Crystal record: AsBi3Se2Te4 (Imm2)

AsBi3Se2Te4 was modelled from InSb3Se2Te4 (Imm2; itself made from Sb2Te3 by substitution) by replacing Sb by Bi, then replacing In by As.

We optimised the atoms and lattice with plane-wave r2SCAN in VASP, keeping the symmetry. We then ran the hybrid HSE06 (VASP) on the result. For comparison we relaxed it with PBEsol (VASP).

Computing times, on virtual CPUs of a shared Intel Xeon server
Method | k-points | One run
r2SCAN (VASP) | 8×8×8 | not given
r2SCAN (GPAW) | 8×8×8 | 45 min on 8 CPUs
PBEsol (VASP) | 8×8×8 | not given
MS-PBEl (VASP) | 8×8×8 | not given
HSE06 (VASP) | 8×8×8 | not given
One run is the wall time to compute the 10-atom cell from scratch, at fixed geometry with those k-points, plus any analysis of its bands, orbitals and charges, which differs between methods. HSE06 (VASP) takes its exact exchange from every second k-point along each axis.

A machine-learned potential finds that this structure, once disturbed, distorts and gains at least 95 meV per atom. HSE06 tends to make a metal's bands too wide and its moments too large, so a GGA is often nearer to measurement. The density of states is a broadened average over interpolated bands, and can be 20% or more from the value at the Fermi level itself.

The crystal is orthorhombic (Imm2). Its primitive cell in JSON:
{"lattice_angstrom": [[-4.223, 0.0, 0.0], [0.0, 6.2282, 0.0], [2.1115, -3.1141, -11.5819]], "species": ["Se", "Se", "As", "Bi", "Bi", "Bi", "Te", "Te", "Te", "Te"], "fractional": [[0.1177, 0.1177, 0.2354], [0.494, 0.494, 0.988], [0.6875, 0.1875, 0.375], [0.0954, 0.5954, 0.1908], [0.8999, 0.3999, 0.7997], [0.3061, 0.8061, 0.6122], [0.9021, 0.9021, 0.8041], [0.2977, 0.2977, 0.5954], [0.6899, 0.6899, 0.3798], [0.5098, 0.0098, 0.0196]]}

Property | r2SCAN | HSE06 | PBEsol
Formation energy (eV/atom) | 0.008 | n/a | −0.034
Volume per atom (Å³) | 30.46 | n/a | 28.86
Density of states at E_F (states/eV per atom) | 0.54 | 0.43 | 0.54

It has no band gap in r2SCAN, and the states at the Fermi level are mainly Bi p and Te p. It has none in HSE06 either. The tight-binding model GFN1-xTB disagrees on the volume per atom, giving 26.08 Å³.

At 0 K, the machine-learned potential PET-MAD-S 1.6 finds it unstable, with imaginary vibration at the zone centre (down to 41i cm⁻¹).